Relaxed structures: Pb2SnNb3O9

Biaxial strain was applied to Pb2SnNb3O9 in the (0001) plane. Positive strain is tensile. Indices refer to the conventional cell of the ordered crystal (P-3m1). On the cubic axes of the simpler crystal in which Sn and Pb aren't told apart, (0001) is of the type {111}. The atoms and the rest of the lattice relaxed, so that the only stress is the imposed one.

Pb2SnNb3O9 (P-3m1), unstable to distortion according to a learned potential, relaxed in PBE (CP2K):
{"group": "P-3m1", "cell": {"a": 5.785, "c": 7.054}, "sites": [["Nb", "1a", 0, 0, 0], ["Nb", "2d", "1/3", "2/3", 0.6665], ["O", "3f", 0, 0.5, 0.5], ["O", "6i", 0.1667, 0.3334, 0.8334], ["Pb", "2d", "1/3", "2/3", 0.1681], ["Sn", "1b", 0, 0, 0.5]]}

Pb2SnNb3O9 (P-3m1), -1.6% biaxial strain in the (0001) plane, relaxed in r2SCAN (our DFT code):
{"group": "P-3m1", "cell": {"a": 5.656, "c": 7.18}, "sites": [["Nb", "1a", 0, 0, 0], ["Nb", "2d", "1/3", "2/3", 0.6661], ["O", "3f", 0, 0.5, 0.5], ["O", "6i", 0.1667, 0.3334, 0.8336], ["Pb", "2d", "1/3", "2/3", 0.1674], ["Sn", "1b", 0, 0, 0.5]]}

Pb2SnNb3O9 (P-3m1), -1.6% biaxial strain in the (0001) plane, relaxed in PBEsol (our DFT code):
{"group": "P-3m1", "cell": {"a": 5.633, "c": 7.142}, "sites": [["Nb", "1a", 0, 0, 0], ["Nb", "2d", "1/3", "2/3", 0.6662], ["O", "3f", 0, 0.5, 0.5], ["O", "6i", 0.1666, 0.3333, 0.8334], ["Pb", "2d", "1/3", "2/3", 0.1677], ["Sn", "1b", 0, 0, 0.5]]}

Pb2SnNb3O9 (P-3m1), -0.8% biaxial strain in the (0001) plane, relaxed in r2SCAN (our DFT code):
{"group": "P-3m1", "cell": {"a": 5.702, "c": 7.084}, "sites": [["Nb", "1a", 0, 0, 0], ["Nb", "2d", "1/3", "2/3", 0.6663], ["O", "3f", 0, 0.5, 0.5], ["O", "6i", 0.1666, 0.3332, 0.8333], ["Pb", "2d", "1/3", "2/3", 0.1685], ["Sn", "1b", 0, 0, 0.5]]}

Pb2SnNb3O9 (P-3m1), -0.8% biaxial strain in the (0001) plane, relaxed in PBEsol (our DFT code):
{"group": "P-3m1", "cell": {"a": 5.679, "c": 7.041}, "sites": [["Nb", "1a", 0, 0, 0], ["Nb", "2d", "1/3", "2/3", 0.6664], ["O", "3f", 0, 0.5, 0.5], ["O", "6i", 0.1666, 0.3331, 0.8331], ["Pb", "2d", "1/3", "2/3", 0.1685], ["Sn", "1b", 0, 0, 0.5]]}

Pb2SnNb3O9 (P-3m1), +0.8% biaxial strain in the (0001) plane, relaxed in r2SCAN (our DFT code):
{"group": "P-3m1", "cell": {"a": 5.794, "c": 6.893}, "sites": [["Nb", "1a", 0, 0, 0], ["Nb", "2d", "1/3", "2/3", 0.6669], ["O", "3f", 0, 0.5, 0.5], ["O", "6i", 0.1666, 0.3332, 0.8331], ["Pb", "2d", "1/3", "2/3", 0.1698], ["Sn", "1b", 0, 0, 0.5]]}

Pb2SnNb3O9 (P-3m1), +0.8% biaxial strain in the (0001) plane, relaxed in PBEsol (our DFT code):
{"group": "P-3m1", "cell": {"a": 5.77, "c": 6.844}, "sites": [["Nb", "1a", 0, 0, 0], ["Nb", "2d", "1/3", "2/3", 0.6668], ["O", "3f", 0, 0.5, 0.5], ["O", "6i", 0.1665, 0.3331, 0.8329], ["Pb", "2d", "1/3", "2/3", 0.1694], ["Sn", "1b", 0, 0, 0.5]]}

Pb2SnNb3O9 (P-3m1), +1.6% biaxial strain in the (0001) plane, relaxed in r2SCAN (our DFT code):
{"group": "P-3m1", "cell": {"a": 5.84, "c": 6.81}, "sites": [["Nb", "1a", 0, 0, 0], ["Nb", "2d", "1/3", "2/3", 0.667], ["O", "3f", 0, 0.5, 0.5], ["O", "6i", 0.1666, 0.3332, 0.8331], ["Pb", "2d", "1/3", "2/3", 0.1698], ["Sn", "1b", 0, 0, 0.5]]}

Pb2SnNb3O9 (P-3m1), +1.6% biaxial strain in the (0001) plane, relaxed in PBEsol (our DFT code):
{"group": "P-3m1", "cell": {"a": 5.816, "c": 6.765}, "sites": [["Nb", "1a", 0, 0, 0], ["Nb", "2d", "1/3", "2/3", 0.6668], ["O", "3f", 0, 0.5, 0.5], ["O", "6i", 0.1665, 0.3331, 0.8329], ["Pb", "2d", "1/3", "2/3", 0.1695], ["Sn", "1b", 0, 0, 0.5]]}

Pb2SnNb3O9 (P-3m1), +1.6% biaxial strain in the (0001) plane, relaxed in PBE (CP2K):
{"group": "P-3m1", "cell": {"a": 5.879, "c": 6.877}, "sites": [["Nb", "1a", 0, 0, 0], ["Nb", "2d", "1/3", "2/3", 0.6666], ["O", "3f", 0, 0.5, 0.5], ["O", "6i", 0.1666, 0.3331, 0.8329], ["Pb", "2d", "1/3", "2/3", 0.1688], ["Sn", "1b", 0, 0, 0.5]]}

Pb2SnNb3O9 (P-3m1), +1.6% biaxial strain in the (0001) plane, other dimensions held, relaxed in r2SCAN (our DFT code):
{"group": "P-3m1", "cell": {"a": 5.84, "c": 6.984}, "sites": [["Nb", "1a", 0, 0, 0], ["Nb", "2d", "1/3", "2/3", 0.6674], ["O", "3f", 0, 0.5, 0.5], ["O", "6i", 0.1666, 0.3331, 0.833], ["Pb", "2d", "1/3", "2/3", 0.1716], ["Sn", "1b", 0, 0, 0.5]]}

Pb2SnNb3O9 (P-3m1), +1.6% biaxial strain in the (0001) plane, other dimensions held, relaxed in PBEsol (our DFT code):
{"group": "P-3m1", "cell": {"a": 5.816, "c": 6.938}, "sites": [["Nb", "1a", 0, 0, 0], ["Nb", "2d", "1/3", "2/3", 0.6671], ["O", "3f", 0, 0.5, 0.5], ["O", "6i", 0.1665, 0.3331, 0.8329], ["Pb", "2d", "1/3", "2/3", 0.1708], ["Sn", "1b", 0, 0, 0.5]]}
